Relaxed structures: Rb2TaSCl5

One point defect at a time was put into Rb2TaSCl5: Cl vacancy (5-fold site); Rb vacancy; Ta vacancy. The perfect cell has 36 atoms. Its lattice was held, and the atoms relaxed.

Rb2TaSCl5 (I4mm), relaxed in r2SCAN+rVV10:
{"group": "I4mm", "cell": {"a": 6.939, "c": 10.216}, "sites": [["Cl", "2a", 0, 0, 0.4832], ["Cl", "8c", 0.2429, 0.2429, 0.2545], ["Rb", "4b", 0, 0.5, 0.001], ["S", "2a", 0, 0, 0.0135], ["Ta", "2a", 0, 0, 0.2291]]}

A neutral Cl vacancy (5-fold site) in Rb2TaSCl5 (I4mm), 36-atom cell, spin-polarized, relaxed in r2SCAN:
{"group": "I4mm", "cell": {"a": 9.958, "c": 20.87}, "sites": [["Cl", "2a", 0, 0, 0.2623], ["Cl", "4b", 0, 0.5, 0.012], ["Cl", "8d", 0, 0.2317, 0.8585], ["Cl", "8d", 0, 0.2395, 0.3755], ["Cl", "8d", 0, 0.2589, 0.6256], ["Cl", "8d", 0, 0.2598, 0.1238], ["Rb", "8c", 0.2365, 0.2365, 0.2491], ["Rb", "8c", 0.2491, 0.2491, 0.5012], ["S", "2a", 0, 0, 0.4947], ["S", "2a", 0, 0, 0.9938], ["S", "4b", 0, 0.5, 0.2426], ["Ta", "2a", 0, 0, 0.3893], ["Ta", "2a", 0, 0, 0.8892], ["Ta", "4b", 0, 0.5, 0.1371]]}

A neutral Cl vacancy (5-fold site) in Rb2TaSCl5 (I4mm), 36-atom cell, spin-polarized, relaxed in PBEsol:
{"group": "I4mm", "cell": {"a": 9.835, "c": 20.708}, "sites": [["Cl", "2a", 0, 0, 0.2624], ["Cl", "4b", 0, 0.5, 0.0122], ["Cl", "8d", 0, 0.2321, 0.858], ["Cl", "8d", 0, 0.2413, 0.3752], ["Cl", "8d", 0, 0.2566, 0.6257], ["Cl", "8d", 0, 0.2574, 0.1234], ["Rb", "8c", 0.2352, 0.2352, 0.2467], ["Rb", "8c", 0.2465, 0.2465, 0.5043], ["S", "2a", 0, 0, 0.4957], ["S", "2a", 0, 0, 0.9932], ["S", "4b", 0, 0.5, 0.2438], ["Ta", "2a", 0, 0, 0.3891], ["Ta", "2a", 0, 0, 0.8879], ["Ta", "4b", 0, 0.5, 0.1371]]}

A neutral Cl vacancy (5-fold site) in Rb2TaSCl5 (I4mm), 36-atom cell, spin-polarized, relaxed in r2SCAN+rVV10:
{"group": "I4mm", "cell": {"a": 9.814, "c": 20.432}, "sites": [["Cl", "2a", 0, 0, 0.2597], ["Cl", "4b", 0, 0.5, 0.0095], ["Cl", "8d", 0, 0.2352, 0.8605], ["Cl", "8d", 0, 0.2428, 0.3748], ["Cl", "8d", 0, 0.2555, 0.6257], ["Cl", "8d", 0, 0.2568, 0.1234], ["Rb", "8c", 0.2382, 0.2382, 0.2486], ["Rb", "8c", 0.2492, 0.2492, 0.4999], ["S", "2a", 0, 0, 0.4963], ["S", "2a", 0, 0, 0.9978], ["S", "4b", 0, 0.5, 0.2447], ["Ta", "2a", 0, 0, 0.3887], ["Ta", "2a", 0, 0, 0.8911], ["Ta", "4b", 0, 0.5, 0.137]]}

A neutral Rb vacancy in Rb2TaSCl5 (I4mm), 36-atom cell, relaxed in r2SCAN:
{"group": "Fmm2", "cell": {"a": 14.083, "b": 14.083, "c": 20.87}, "sites": [["Cl", "8c", 0, 0.2404, 0.7621], ["Cl", "8d", 0.2475, 0, 0.5095], ["Cl", "16e", 0.1199, 0.1281, 0.8757], ["Cl", "16e", 0.1201, 0.1328, 0.3723], ["Cl", "16e", 0.1298, 0.1189, 0.623], ["Cl", "16e", 0.1319, 0.1207, 0.1213], ["Rb", "4a", 0, 0, 0.0014], ["Rb", "4a", 0, 0, 0.498], ["Rb", "4a", 0, 0, 0.7505], ["Rb", "8b", 0.25, 0.25, 0.2497], ["Rb", "8b", 0.25, 0.25, 0.4993], ["S", "8c", 0, 0.2499, 0.4909], ["S", "8d", 0.2494, 0, 0.2404], ["Ta", "8c", 0, 0.2499, 0.3835], ["Ta", "8d", 0.2482, 0, 0.1342]]}

A neutral Rb vacancy in Rb2TaSCl5 (I4mm), 36-atom cell, relaxed in PBEsol:
{"group": "Fmm2", "cell": {"a": 13.908, "b": 13.908, "c": 20.708}, "sites": [["Cl", "8c", 0, 0.2397, 0.7623], ["Cl", "8d", 0.2473, 0, 0.5094], ["Cl", "16e", 0.1208, 0.1272, 0.8759], ["Cl", "16e", 0.121, 0.1319, 0.3721], ["Cl", "16e", 0.1285, 0.1199, 0.6225], ["Cl", "16e", 0.1312, 0.1216, 0.121], ["Rb", "4a", 0, 0, 0.0013], ["Rb", "4a", 0, 0, 0.4978], ["Rb", "4a", 0, 0, 0.7506], ["Rb", "8b", 0.25, 0.25, 0.2496], ["Rb", "8b", 0.25, 0.25, 0.4991], ["S", "8c", 0, 0.25, 0.492], ["S", "8d", 0.2499, 0, 0.7412], ["Ta", "8c", 0, 0.25, 0.3837], ["Ta", "8d", 0.2486, 0, 0.1338]]}

A neutral Rb vacancy in Rb2TaSCl5 (I4mm), 36-atom cell, relaxed in r2SCAN+rVV10:
{"group": "Fmm2", "cell": {"a": 13.879, "b": 13.879, "c": 20.432}, "sites": [["Cl", "8c", 0, 0.2436, 0.7593], ["Cl", "8d", 0.249, 0, 0.5079], ["Cl", "16e", 0.1213, 0.1277, 0.8744], ["Cl", "16e", 0.1218, 0.1298, 0.3724], ["Cl", "16e", 0.1292, 0.1225, 0.122], ["Cl", "16e", 0.1292, 0.1203, 0.6234], ["Rb", "4a", 0, 0, 0.0004], ["Rb", "4a", 0, 0, 0.4986], ["Rb", "4a", 0, 0, 0.7498], ["Rb", "8b", 0.25, 0.25, 0.2495], ["Rb", "8b", 0.25, 0.25, 0.4993], ["S", "8c", 0, 0.2498, 0.4927], ["S", "8d", 0.2478, 0, 0.2435], ["Ta", "8c", 0, 0.2485, 0.3831], ["Ta", "8d", 0.2466, 0, 0.135]]}

A neutral Ta vacancy in Rb2TaSCl5 (I4mm), 36-atom cell, spin-polarized, relaxed in r2SCAN:
{"group": "I4mm", "cell": {"a": 9.958, "c": 20.87}, "sites": [["Cl", "2a", 0, 0, 0.2627], ["Cl", "2a", 0, 0, 0.7552], ["Cl", "4b", 0, 0.5, 0.0119], ["Cl", "8d", 0, 0.2325, 0.886], ["Cl", "8d", 0, 0.2401, 0.3746], ["Cl", "8d", 0, 0.2599, 0.1233], ["Cl", "8d", 0, 0.2605, 0.6241], ["Rb", "8c", 0.245, 0.245, 0.7565], ["Rb", "8c", 0.247, 0.247, 0.5009], ["S", "2a", 0, 0, 0.4922], ["S", "2a", 0, 0, 0.8843], ["S", "4b", 0, 0.5, 0.2421], ["Ta", "2a", 0, 0, 0.3864], ["Ta", "4b", 0, 0.5, 0.1363]]}

A neutral Ta vacancy in Rb2TaSCl5 (I4mm), 36-atom cell, spin-polarized, relaxed in PBEsol:
{"group": "I4mm", "cell": {"a": 9.835, "c": 20.708}, "sites": [["Cl", "2a", 0, 0, 0.2626], ["Cl", "2a", 0, 0, 0.755], ["Cl", "4b", 0, 0.5, 0.0119], ["Cl", "8d", 0, 0.2333, 0.8868], ["Cl", "8d", 0, 0.2419, 0.3742], ["Cl", "8d", 0, 0.2582, 0.1229], ["Cl", "8d", 0, 0.2587, 0.6238], ["Rb", "8c", 0.2443, 0.2443, 0.7566], ["Rb", "8c", 0.2462, 0.2462, 0.5008], ["S", "2a", 0, 0, 0.4929], ["S", "2a", 0, 0, 0.8845], ["S", "4b", 0, 0.5, 0.2429], ["Ta", "2a", 0, 0, 0.3858], ["Ta", "4b", 0, 0.5, 0.136]]}

A neutral Ta vacancy in Rb2TaSCl5 (I4mm), 36-atom cell, spin-polarized, relaxed in r2SCAN+rVV10:
{"group": "I4mm", "cell": {"a": 9.814, "c": 20.432}, "sites": [["Cl", "2a", 0, 0, 0.2608], ["Cl", "2a", 0, 0, 0.7533], ["Cl", "4b", 0, 0.5, 0.0103], ["Cl", "8d", 0, 0.2357, 0.8849], ["Cl", "8d", 0, 0.2432, 0.375], ["Cl", "8d", 0, 0.2565, 0.1236], ["Cl", "8d", 0, 0.2574, 0.6244], ["Rb", "8c", 0.2457, 0.2457, 0.7559], ["Rb", "8c", 0.248, 0.248, 0.5009], ["S", "2a", 0, 0, 0.495], ["S", "2a", 0, 0, 0.8841], ["S", "4b", 0, 0.5, 0.2448], ["Ta", "2a", 0, 0, 0.387], ["Ta", "4b", 0, 0.5, 0.1369]]}
